Relaxed structures: VCr2

Films of VCr2 with (010) faces were cut to different thicknesses. Each has the bulk's composition, and bare surfaces. Indices refer to the conventional cell of the ordered crystal (Cmcm). On the cubic axes of the simpler crystal in which V and Cr aren't told apart, (010) is of the type {110}. The in-plane lattice was held at the bulk's, and all atoms relaxed.

VCr2 (Cmcm), relaxed in r2SCAN (VASP):
{"group": "Cmcm", "cell": {"a": 2.866, "b": 12.235, "c": 4.041}, "sites": [["Cr", "4c", 0, 0.2465, 0.25], ["Cr", "4c", 0, 0.4126, 0.75], ["V", "4c", 0, 0.0832, 0.75]]}

VCr2 (Cmcm), relaxed in PBEsol (VASP):
{"group": "Cmcm", "cell": {"a": 2.852, "b": 12.155, "c": 4.027}, "sites": [["Cr", "4c", 0, 0.2472, 0.25], ["Cr", "4c", 0, 0.4134, 0.75], ["V", "4c", 0, 0.0833, 0.75]]}

The (010) surface of VCr2 (Cmcm), 6.1 Å film, relaxed in r2SCAN (VASP):
6
Lattice="4.0408 0 0 0 2.8662 0 0 0 17.0539" pbc="T T F"
V 1.01 0 6.485
Cr 3.031 1.433 6.651
Cr 3.031 0 8.49
Cr 1.01 1.433 8.564
Cr 1.01 0 10.403
V 3.031 1.433 10.569

The (010) surface of VCr2 (Cmcm), 6.1 Å film, relaxed in PBEsol (VASP):
6
Lattice="4.0272 0 0 0 2.8519 0 0 0 17.0539" pbc="T T F"
V 1.007 0 6.492
Cr 3.02 1.426 6.657
Cr 3.02 0 8.502
Cr 1.007 1.426 8.552
Cr 1.007 0 10.397
V 3.02 1.426 10.561

The (010) surface of VCr2 (Cmcm), 12.2 Å film, relaxed in r2SCAN (VASP):
12
Lattice="4.0408 0 0 0 2.8662 0 0 0 23.1344" pbc="T T F"
V 1.01 0 6.491
Cr 3.031 1.433 6.625
Cr 3.031 0 8.47
Cr 1.01 1.433 8.548
Cr 1.01 0 10.5
V 3.031 1.433 10.557
Cr 3.031 0 12.635
V 1.01 1.433 12.577
Cr 3.031 1.433 14.587
Cr 1.01 0 14.665
Cr 1.01 1.433 16.509
V 3.031 0 16.643

The (010) surface of VCr2 (Cmcm), 12.2 Å film, relaxed in PBEsol (VASP):
12
Lattice="4.0272 0 0 0 2.8519 0 0 0 23.1344" pbc="T T F"
V 1.007 0 6.517
Cr 3.02 1.426 6.646
Cr 3.02 0 8.495
Cr 1.007 1.426 8.556
Cr 1.007 0 10.515
V 3.02 1.426 10.56
Cr 3.02 0 12.62
V 1.007 1.426 12.574
Cr 1.007 0 14.64
Cr 3.02 1.426 14.579
Cr 1.007 1.426 16.489
V 3.02 0 16.618

The (010) surface of VCr2 (Cmcm), 18.2 Å film, relaxed in r2SCAN (VASP):
18
Lattice="4.0408 0 0 0 2.8662 0 0 0 29.2148" pbc="T T F"
V 1.01 0 6.467
Cr 3.031 1.433 6.603
Cr 3.031 0 8.448
Cr 1.01 1.433 8.525
Cr 1.01 0 10.48
V 3.031 1.433 10.534
Cr 3.031 0 12.618
V 1.01 1.433 12.56
Cr 3.031 1.433 14.563
Cr 1.01 0 14.652
Cr 1.01 1.433 16.597
V 3.031 0 16.655
V 1.01 0 18.681
Cr 3.031 1.433 18.735
Cr 3.031 0 20.689
Cr 1.01 1.433 20.767
Cr 1.01 0 22.612
V 3.031 1.433 22.748

The (010) surface of VCr2 (Cmcm), 18.2 Å film, relaxed in PBEsol (VASP):
18
Lattice="4.0272 0 0 0 2.8519 0 0 0 29.2148" pbc="T T F"
V 1.007 0 6.515
Cr 3.02 1.426 6.641
Cr 3.02 0 8.493
Cr 1.007 1.426 8.553
Cr 1.007 0 10.514
V 3.02 1.426 10.556
Cr 3.02 0 12.621
V 1.007 1.426 12.575
Cr 1.007 0 14.644
Cr 3.02 1.426 14.571
V 3.02 0 16.64
Cr 1.007 1.426 16.594
V 1.007 0 18.659
Cr 3.02 1.426 18.701
Cr 3.02 0 20.662
Cr 1.007 1.426 20.722
Cr 1.007 0 22.574
V 3.02 1.426 22.7
